Relaxed structures: Sr2PtZn

Films of Sr2PtZn with (010) faces were cut to different thicknesses. Each has the bulk's composition, and bare surfaces. Indices refer to the conventional cell of the ordered crystal (Amm2). The in-plane lattice was held at the bulk's, and all atoms relaxed.

The (010) surface of Sr2PtZn (Amm2), 4.4 Å film, relaxed in r2SCAN (VASP):
8
Lattice="4.4564 0 0 0 11.376 0 0 0 15.2238" pbc="T T F"
Sr 2.228 2.377 5.728
Sr 0 6.253 6.618
Zn 2.228 9.949 6.944
Pt 0 3.378 7.508
Pt 0 9.066 7.716
Zn 2.228 4.261 8.28
Sr 0 0.565 8.606
Sr 2.228 8.065 9.495

The (010) surface of Sr2PtZn (Amm2), 4.4 Å film, relaxed in PBEsol (VASP):
8
Lattice="4.413 0 0 0 11.2683 0 0 0 15.2238" pbc="T T F"
Sr 2.207 2.357 5.789
Sr 0 6.176 6.629
Zn 2.207 9.878 6.905
Pt 0 3.338 7.543
Pt 0 8.972 7.681
Zn 2.207 4.244 8.319
Sr 0 0.542 8.594
Sr 2.207 7.991 9.435

The (010) surface of Sr2PtZn (Amm2), 6.7 Å film, relaxed in r2SCAN (VASP):
12
Lattice="4.4564 0 0 0 11.376 0 0 0 17.4475" pbc="T T F"
Zn 2.228 10.157 6.267
Sr 0 5.996 6.411
Sr 2.228 2.409 6.717
Pt 0 9.04 6.674
Pt 0 3.521 8.724
Zn 2.228 4.848 8.724
Sr 2.228 8.18 8.724
Sr 0 11.181 8.724
Sr 2.228 2.409 10.731
Pt 0 9.04 10.773
Sr 0 5.996 11.037
Zn 2.228 10.157 11.18

The (010) surface of Sr2PtZn (Amm2), 6.7 Å film, relaxed in PBEsol (VASP):
12
Lattice="4.413 0 0 0 11.2683 0 0 0 17.4475" pbc="T T F"
Zn 2.207 10.056 6.277
Sr 0 5.938 6.473
Sr 2.207 2.386 6.75
Pt 0 8.946 6.715
Pt 0 3.473 8.724
Zn 2.207 4.821 8.724
Sr 2.207 8.115 8.724
Sr 0 11.087 8.724
Sr 2.207 2.386 10.698
Pt 0 8.946 10.733
Sr 0 5.938 10.975
Zn 2.207 10.056 11.17

The (010) surface of Sr2PtZn (Amm2), 8.9 Å film, relaxed in r2SCAN (VASP):
16
Lattice="4.4564 0 0 0 11.376 0 0 0 19.6713" pbc="T T F"
Sr 2.228 2.365 6.413
Sr 0 6.06 6.356
Zn 2.228 10.056 6.474
Pt 0 9.003 6.98
Pt 0 3.512 8.269
Zn 2.228 4.792 8.435
Sr 0 11.313 8.77
Sr 2.228 8.188 9.027
Sr 2.228 2.5 10.645
Sr 0 5.625 10.901
Zn 2.228 10.48 11.237
Pt 0 9.2 11.402
Pt 0 3.315 12.691
Zn 2.228 4.368 13.197
Sr 0 0.372 13.315
Sr 2.228 8.053 13.258

The (010) surface of Sr2PtZn (Amm2), 8.9 Å film, relaxed in PBEsol (VASP):
16
Lattice="4.413 0 0 0 11.2683 0 0 0 19.6713" pbc="T T F"
Sr 0 5.996 6.423
Sr 2.207 2.351 6.472
Zn 2.207 9.962 6.512
Pt 0 8.901 7.033
Pt 0 3.469 8.301
Zn 2.207 4.764 8.465
Sr 0 11.215 8.78
Sr 2.207 8.108 9.042
Sr 2.207 2.474 10.629
Sr 0 5.581 10.891
Zn 2.207 10.398 11.206
Pt 0 9.103 11.371
Pt 0 3.267 12.639
Sr 0 0.362 13.249
Zn 2.207 4.328 13.16
Sr 2.207 7.985 13.199
